Computed properties of MgIn2Sb (Cm)

The starting structure is that of MgPb (C2/m), with half of the Mg replaced by In and Pb replaced by equal parts of In and Sb in one ordered arrangement.

Method
The geometry is from PBEsol (VASP, 450 eV cutoff) under symmetry constraints. Values from the machine-learned potential SevenNet-0 follow a separate relaxation.

Computing times, on virtual CPUs of a shared server
Method | k-points | One run
PBEsol (VASP) | 10×10×7 | 3.8 min on 1 CPU
SevenNet-0 | n/a | under 1 s on 1 CPU
One run is the wall time to compute the 4-atom cell from scratch, at fixed geometry with those k-points, plus any analysis of its bands, orbitals and charges, which differs between methods.

The density of states is a broadened average over interpolated bands, and can be 20% or more from the value at the Fermi level itself. The Fermi velocity is from interpolated bands, which at times puts it 10 to 20% too low.

Structure
The crystal is monoclinic (Cm). Its primitive cell in POSCAR format:
MgIn2Sb
1.0
4.7538 -2.0491 -0.2598
4.7538 2.0491 -0.2598
-1.4713 0 5.2921
Mg In Sb
1 2 1
Direct
0.8873 0.8873 0.6513
0.1187 0.1187 0.3741
0.3659 0.3659 0.1477
0.628 0.628 0.827

Properties
Formation energy (eV/atom): PBEsol gives −0.066, SevenNet-0 gives −0.052
Volume per atom (Å³): PBEsol gives 25.38, SevenNet-0 gives 27.07
Density of states at E_F (states/eV per atom): PBEsol gives 0.32
Highest phonon at Γ (cm⁻¹): PBEsol gives 232, SevenNet-0 gives 185
Mean Fermi velocity (10⁵ m/s): PBEsol gives 8.1

It has no band gap in PBEsol, and the states at the Fermi level are mainly In p, Sb p and In s. Local-orbital vdW-DF2 in the program SIESTA has no result, as its relaxation didn't settle in 14 steps.

Stability
At 0 K, PBEsol finds no imaginary vibration at the zone centre, though SevenNet-0 finds almost no stiffness against one strain.